Relaxed structures: AlSb

Films of AlSb with (110) faces were cut to different thicknesses. Each has the bulk's composition, and bare surfaces. The in-plane lattice was held at the bulk's, and all atoms relaxed.

The (110) surface of AlSb (F-43m), 6.6 Å film, relaxed in LDA (CP2K):
6
Lattice="6.1007 0 0 0 4.3139 0 0 0 17.4066" pbc="T T F"
Sb 1.485 0 6.29
Al 2.793 2.157 7.03
Al 0.341 0 8.703
Sb 4.829 2.157 8.703
Al 2.793 2.157 10.376
Sb 1.485 0 11.117

The (110) surface of AlSb (F-43m), 15.4 Å film, relaxed in LDA (CP2K):
14
Lattice="6.1007 0 0 0 4.3139 0 0 0 26.2198" pbc="T T F"
Sb 1.41 0 6.381
Al 2.669 2.157 7.175
Al 0.129 0 8.704
Sb 4.695 2.157 8.822
Sb 1.596 0 10.929
Al 3.134 2.157 10.969
Al 0.094 0 13.11
Sb 4.669 2.157 13.11
Sb 1.596 0 15.291
Al 3.134 2.157 15.251
Sb 4.695 2.157 17.398
Al 0.129 0 17.516
Al 2.669 2.157 19.045
Sb 1.41 0 19.839

The (110) surface of AlSb (F-43m), 19.8 Å film, relaxed in LDA (CP2K):
18
Lattice="6.1007 0 0 0 4.3139 0 0 0 30.6264" pbc="T T F"
Sb 1.393 0 6.426
Al 2.651 2.157 7.224
Al 0.11 0 8.747
Sb 4.676 2.157 8.872
Sb 1.579 0 10.97
Al 3.117 2.157 11.022
Al 0.07 0 13.144
Sb 4.646 2.157 13.169
Sb 1.587 0 15.313
Al 3.11 2.157 15.313
Al 0.07 0 17.482
Sb 4.646 2.157 17.458
Al 3.117 2.157 19.604
Sb 1.579 0 19.656
Sb 4.676 2.157 21.754
Al 0.11 0 21.879
Al 2.651 2.157 23.403
Sb 1.393 0 24.201
